Relaxed structures: In6GaAs6Sb

Biaxial strain was applied to In6GaAs6Sb in the (0001) plane. Positive strain is tensile. Indices refer to the conventional cell of the ordered crystal (R3m). The atoms and the rest of the lattice relaxed, so that the only stress is the imposed one.

In6GaAs6Sb (R3m), relaxed in BEEF-vdW (VASP):
{"group": "R3m", "cell": {"a": 4.409, "c": 75.82}, "sites": [["As", "3a", 0, 0, 0.1066], ["As", "3a", 0, 0, 0.25], ["As", "3a", 0, 0, 0.3925], ["As", "3a", 0, 0, 0.6784], ["As", "3a", 0, 0, 0.8206], ["As", "3a", 0, 0, 0.9643], ["Ga", "3a", 0, 0, 0.5739], ["In", "3a", 0, 0, 0.1421], ["In", "3a", 0, 0, 0.2858], ["In", "3a", 0, 0, 0.428], ["In", "3a", 0, 0, 0.7139], ["In", "3a", 0, 0, 0.856], ["In", "3a", 0, 0, 0.9999], ["Sb", "3a", 0, 0, 0.5381]]}

In6GaAs6Sb (R3m), +1.2% biaxial strain in the (0001) plane, relaxed in r2SCAN (VASP):
{"group": "R3m", "cell": {"a": 4.375, "c": 73.829}, "sites": [["As", "3a", 0, 0, 0.0358], ["As", "3a", 0, 0, 0.1795], ["As", "3a", 0, 0, 0.3218], ["As", "3a", 0, 0, 0.6077], ["As", "3a", 0, 0, 0.7501], ["As", "3a", 0, 0, 0.8936], ["Ga", "3a", 0, 0, 0.4261], ["In", "3a", 0, 0, 0], ["In", "3a", 0, 0, 0.1438], ["In", "3a", 0, 0, 0.2859], ["In", "3a", 0, 0, 0.5718], ["In", "3a", 0, 0, 0.7141], ["In", "3a", 0, 0, 0.8577], ["Sb", "3a", 0, 0, 0.4621]]}

In6GaAs6Sb (R3m), +1.2% biaxial strain in the (0001) plane, relaxed in PBEsol (VASP):
{"group": "R3m", "cell": {"a": 4.36, "c": 73.56}, "sites": [["As", "3a", 0, 0, 0.1064], ["As", "3a", 0, 0, 0.2498], ["As", "3a", 0, 0, 0.3923], ["As", "3a", 0, 0, 0.6782], ["As", "3a", 0, 0, 0.8205], ["As", "3a", 0, 0, 0.9641], ["Ga", "3a", 0, 0, 0.5741], ["In", "3a", 0, 0, 0.1423], ["In", "3a", 0, 0, 0.2859], ["In", "3a", 0, 0, 0.4282], ["In", "3a", 0, 0, 0.7141], ["In", "3a", 0, 0, 0.8562], ["In", "3a", 0, 0, 0], ["Sb", "3a", 0, 0, 0.538]]}

In6GaAs6Sb (R3m), +1.2% biaxial strain in the (0001) plane, relaxed in BEEF-vdW (VASP):
{"group": "R3m", "cell": {"a": 4.462, "c": 75.337}, "sites": [["As", "3a", 0, 0, 0.1064], ["As", "3a", 0, 0, 0.2499], ["As", "3a", 0, 0, 0.3923], ["As", "3a", 0, 0, 0.6783], ["As", "3a", 0, 0, 0.8205], ["As", "3a", 0, 0, 0.9642], ["Ga", "3a", 0, 0, 0.5739], ["In", "3a", 0, 0, 0], ["In", "3a", 0, 0, 0.1422], ["In", "3a", 0, 0, 0.2859], ["In", "3a", 0, 0, 0.4281], ["In", "3a", 0, 0, 0.7141], ["In", "3a", 0, 0, 0.8562], ["Sb", "3a", 0, 0, 0.5379]]}

In6GaAs6Sb (R3m), +2.4% biaxial strain in the (0001) plane, relaxed in r2SCAN (VASP):
{"group": "R3m", "cell": {"a": 4.427, "c": 73.351}, "sites": [["As", "3a", 0, 0, 0.036], ["As", "3a", 0, 0, 0.1796], ["As", "3a", 0, 0, 0.3219], ["As", "3a", 0, 0, 0.6078], ["As", "3a", 0, 0, 0.7502], ["As", "3a", 0, 0, 0.8937], ["Ga", "3a", 0, 0, 0.426], ["In", "3a", 0, 0, 0.1436], ["In", "3a", 0, 0, 0.2858], ["In", "3a", 0, 0, 0.5717], ["In", "3a", 0, 0, 0.714], ["In", "3a", 0, 0, 0.8576], ["In", "3a", 0, 0, 0.9999], ["Sb", "3a", 0, 0, 0.4623]]}

In6GaAs6Sb (R3m), +2.4% biaxial strain in the (0001) plane, relaxed in PBEsol (VASP):
{"group": "R3m", "cell": {"a": 4.411, "c": 73.041}, "sites": [["As", "3a", 0, 0, 0.036], ["As", "3a", 0, 0, 0.1796], ["As", "3a", 0, 0, 0.3219], ["As", "3a", 0, 0, 0.6078], ["As", "3a", 0, 0, 0.7503], ["As", "3a", 0, 0, 0.8937], ["Ga", "3a", 0, 0, 0.4259], ["In", "3a", 0, 0, 0.1436], ["In", "3a", 0, 0, 0.2858], ["In", "3a", 0, 0, 0.5717], ["In", "3a", 0, 0, 0.714], ["In", "3a", 0, 0, 0.8576], ["In", "3a", 0, 0, 0.9999], ["Sb", "3a", 0, 0, 0.4622]]}

In6GaAs6Sb (R3m), +2.4% biaxial strain in the (0001) plane, relaxed in BEEF-vdW (VASP):
{"group": "R3m", "cell": {"a": 4.515, "c": 74.871}, "sites": [["As", "3a", 0, 0, 0.1063], ["As", "3a", 0, 0, 0.2498], ["As", "3a", 0, 0, 0.3922], ["As", "3a", 0, 0, 0.6782], ["As", "3a", 0, 0, 0.8204], ["As", "3a", 0, 0, 0.9641], ["Ga", "3a", 0, 0, 0.574], ["In", "3a", 0, 0, 0.0002], ["In", "3a", 0, 0, 0.1424], ["In", "3a", 0, 0, 0.2861], ["In", "3a", 0, 0, 0.4283], ["In", "3a", 0, 0, 0.7142], ["In", "3a", 0, 0, 0.8563], ["Sb", "3a", 0, 0, 0.5376]]}

In6GaAs6Sb (R3m), +3.6% biaxial strain in the (0001) plane, relaxed in r2SCAN (VASP):
{"group": "R3m", "cell": {"a": 4.478, "c": 72.884}, "sites": [["As", "3a", 0, 0, 0.0361], ["As", "3a", 0, 0, 0.1797], ["As", "3a", 0, 0, 0.322], ["As", "3a", 0, 0, 0.6079], ["As", "3a", 0, 0, 0.7503], ["As", "3a", 0, 0, 0.8938], ["Ga", "3a", 0, 0, 0.426], ["In", "3a", 0, 0, 0.1435], ["In", "3a", 0, 0, 0.2857], ["In", "3a", 0, 0, 0.5716], ["In", "3a", 0, 0, 0.7138], ["In", "3a", 0, 0, 0.8575], ["In", "3a", 0, 0, 0.9997], ["Sb", "3a", 0, 0, 0.4625]]}

In6GaAs6Sb (R3m), +3.6% biaxial strain in the (0001) plane, relaxed in PBEsol (VASP):
{"group": "R3m", "cell": {"a": 4.463, "c": 72.527}, "sites": [["As", "3a", 0, 0, 0.1062], ["As", "3a", 0, 0, 0.2496], ["As", "3a", 0, 0, 0.392], ["As", "3a", 0, 0, 0.6779], ["As", "3a", 0, 0, 0.8203], ["As", "3a", 0, 0, 0.9638], ["Ga", "3a", 0, 0, 0.5742], ["In", "3a", 0, 0, 0.0003], ["In", "3a", 0, 0, 0.1426], ["In", "3a", 0, 0, 0.2862], ["In", "3a", 0, 0, 0.4285], ["In", "3a", 0, 0, 0.7144], ["In", "3a", 0, 0, 0.8566], ["Sb", "3a", 0, 0, 0.5375]]}

In6GaAs6Sb (R3m), +3.6% biaxial strain in the (0001) plane, relaxed in BEEF-vdW (VASP):
{"group": "R3m", "cell": {"a": 4.568, "c": 74.407}, "sites": [["As", "3a", 0, 0, 0.1062], ["As", "3a", 0, 0, 0.2497], ["As", "3a", 0, 0, 0.3921], ["As", "3a", 0, 0, 0.678], ["As", "3a", 0, 0, 0.8203], ["As", "3a", 0, 0, 0.964], ["Ga", "3a", 0, 0, 0.574], ["In", "3a", 0, 0, 0.0003], ["In", "3a", 0, 0, 0.1425], ["In", "3a", 0, 0, 0.2862], ["In", "3a", 0, 0, 0.4284], ["In", "3a", 0, 0, 0.7143], ["In", "3a", 0, 0, 0.8565], ["Sb", "3a", 0, 0, 0.5374]]}

In6GaAs6Sb (R3m), +3.6% biaxial strain in the (0001) plane, other dimensions held, relaxed in r2SCAN (VASP):
{"group": "R3m", "cell": {"a": 4.478, "c": 74.331}, "sites": [["As", "3a", 0, 0, 0.0359], ["As", "3a", 0, 0, 0.1795], ["As", "3a", 0, 0, 0.3218], ["As", "3a", 0, 0, 0.6077], ["As", "3a", 0, 0, 0.7501], ["As", "3a", 0, 0, 0.8936], ["Ga", "3a", 0, 0, 0.4262], ["In", "3a", 0, 0, 0.1437], ["In", "3a", 0, 0, 0.2858], ["In", "3a", 0, 0, 0.5717], ["In", "3a", 0, 0, 0.714], ["In", "3a", 0, 0, 0.8576], ["In", "3a", 0, 0, 0.9999], ["Sb", "3a", 0, 0, 0.4624]]}

In6GaAs6Sb (R3m), +3.6% biaxial strain in the (0001) plane, other dimensions held, relaxed in PBEsol (VASP):
{"group": "R3m", "cell": {"a": 4.463, "c": 74.091}, "sites": [["As", "3a", 0, 0, 0.1064], ["As", "3a", 0, 0, 0.2498], ["As", "3a", 0, 0, 0.3923], ["As", "3a", 0, 0, 0.6781], ["As", "3a", 0, 0, 0.8205], ["As", "3a", 0, 0, 0.9641], ["Ga", "3a", 0, 0, 0.574], ["In", "3a", 0, 0, 0.0001], ["In", "3a", 0, 0, 0.1424], ["In", "3a", 0, 0, 0.286], ["In", "3a", 0, 0, 0.4283], ["In", "3a", 0, 0, 0.7142], ["In", "3a", 0, 0, 0.8563], ["Sb", "3a", 0, 0, 0.5376]]}

In6GaAs6Sb (R3m), +3.6% biaxial strain in the (0001) plane, other dimensions held, relaxed in BEEF-vdW (VASP):
{"group": "R3m", "cell": {"a": 4.568, "c": 75.819}, "sites": [["As", "3a", 0, 0, 0.1064], ["As", "3a", 0, 0, 0.2499], ["As", "3a", 0, 0, 0.3923], ["As", "3a", 0, 0, 0.6782], ["As", "3a", 0, 0, 0.8205], ["As", "3a", 0, 0, 0.9642], ["Ga", "3a", 0, 0, 0.5739], ["In", "3a", 0, 0, 0.0001], ["In", "3a", 0, 0, 0.1423], ["In", "3a", 0, 0, 0.2861], ["In", "3a", 0, 0, 0.4282], ["In", "3a", 0, 0, 0.7142], ["In", "3a", 0, 0, 0.8563], ["Sb", "3a", 0, 0, 0.5375]]}
